Relaxed structures: CoGe2

In CoGe2, every Ge atom was replaced by Al or Si. Each began in the structure of CoGe2, and the atoms and the lattice relaxed within its symmetry.

CoGe2 (Cmce), relaxed in AM05 (VASP):
{"group": "Cmce", "cell": {"a": 10.775, "b": 5.588, "c": 5.589}, "sites": [["Co", "8d", 0.1165, 0, 0.5], ["Ge", "8e", 0.25, 0.2475, 0.75], ["Ge", "8f", 0, 0.1596, 0.1595]]}

CoGe2 (Cmce), relaxed in PBE (SIESTA):
{"group": "Cmce", "cell": {"a": 10.968, "b": 5.7, "c": 5.703}, "sites": [["Co", "8d", 0.116, 0, 0.5], ["Ge", "8e", 0.25, 0.2477, 0.25], ["Ge", "8f", 0, 0.1582, 0.8416]]}

CoAl2 (I4/mmm), relaxed in PBEsol (GPAW):
{"group": "I4/mmm", "cell": {"a": 3.966, "c": 11.25}, "sites": [["Al", "4c", 0, 0.5, 0], ["Al", "4d", 0, 0.5, 0.25], ["Co", "4e", 0, 0, 0.3829]]}

CoAl2 (I4/mmm), relaxed in AM05 (VASP):
{"group": "I4/mmm", "cell": {"a": 3.953, "c": 11.234}, "sites": [["Al", "4c", 0, 0.5, 0], ["Al", "4d", 0, 0.5, 0.25], ["Co", "4e", 0, 0, 0.383]]}

CoAl2 (started in I4/mmm), relaxed in r2SCAN (VASP):
{"group": "Fmmm", "cell": {"a": 5.599, "b": 5.6, "c": 11.231}, "sites": [["Al", "8e", 0.25, 0.25, 0], ["Al", "8f", 0.25, 0.25, 0.25], ["Co", "8i", 0, 0, 0.3832]]}

CoAl2 (I4/mmm), relaxed in PBE (SIESTA):
{"group": "I4/mmm", "cell": {"a": 4.005, "c": 11.368}, "sites": [["Al", "4c", 0, 0.5, 0], ["Al", "4d", 0, 0.5, 0.25], ["Co", "4e", 0, 0, 0.3828]]}

CoSi2 (Cmce), relaxed in PBEsol (GPAW):
{"group": "Cmce", "cell": {"a": 10.329, "b": 5.341, "c": 5.341}, "sites": [["Co", "8d", 0.1185, 0, 0.5], ["Si", "8e", 0.25, 0.2481, 0.75], ["Si", "8f", 0, 0.1585, 0.8414]]}

CoSi2 (Cmce), relaxed in AM05 (VASP):
{"group": "Cmce", "cell": {"a": 10.283, "b": 5.315, "c": 5.315}, "sites": [["Co", "8d", 0.1185, 0, 0.5], ["Si", "8e", 0.25, 0.2484, 0.75], ["Si", "8f", 0, 0.1594, 0.8405]]}

CoSi2 (Cmce), relaxed in PBE (SIESTA):
{"group": "Cmce", "cell": {"a": 10.421, "b": 5.395, "c": 5.395}, "sites": [["Co", "8d", 0.1184, 0, 0.5], ["Si", "8e", 0.25, 0.2476, 0.25], ["Si", "8f", 0, 0.1571, 0.1572]]}

CoSi2 (Cmce), held on the lattice of CoGe2, relaxed in PBEsol (GPAW):
{"group": "Cmce", "cell": {"a": 10.781, "b": 5.596, "c": 5.598}, "sites": [["Co", "8d", 0.1183, 0, 0.5], ["Si", "8e", 0.25, 0.246, 0.75], ["Si", "8f", 0, 0.1587, 0.8413]]}

CoSi2 (Cmce), held on the lattice of CoGe2, relaxed in AM05 (VASP):
{"group": "Cmce", "cell": {"a": 10.774, "b": 5.588, "c": 5.589}, "sites": [["Co", "8d", 0.1183, 0, 0.5], ["Si", "8e", 0.25, 0.2461, 0.75], ["Si", "8f", 0, 0.1598, 0.8402]]}

CoSi2 (Cmce), held on the lattice of CoGe2, relaxed in PBE (SIESTA):
{"group": "Cmce", "cell": {"a": 10.969, "b": 5.701, "c": 5.705}, "sites": [["Co", "8d", 0.118, 0, 0.5], ["Si", "8e", 0.25, 0.2438, 0.25], ["Si", "8f", 0, 0.1572, 0.1572]]}
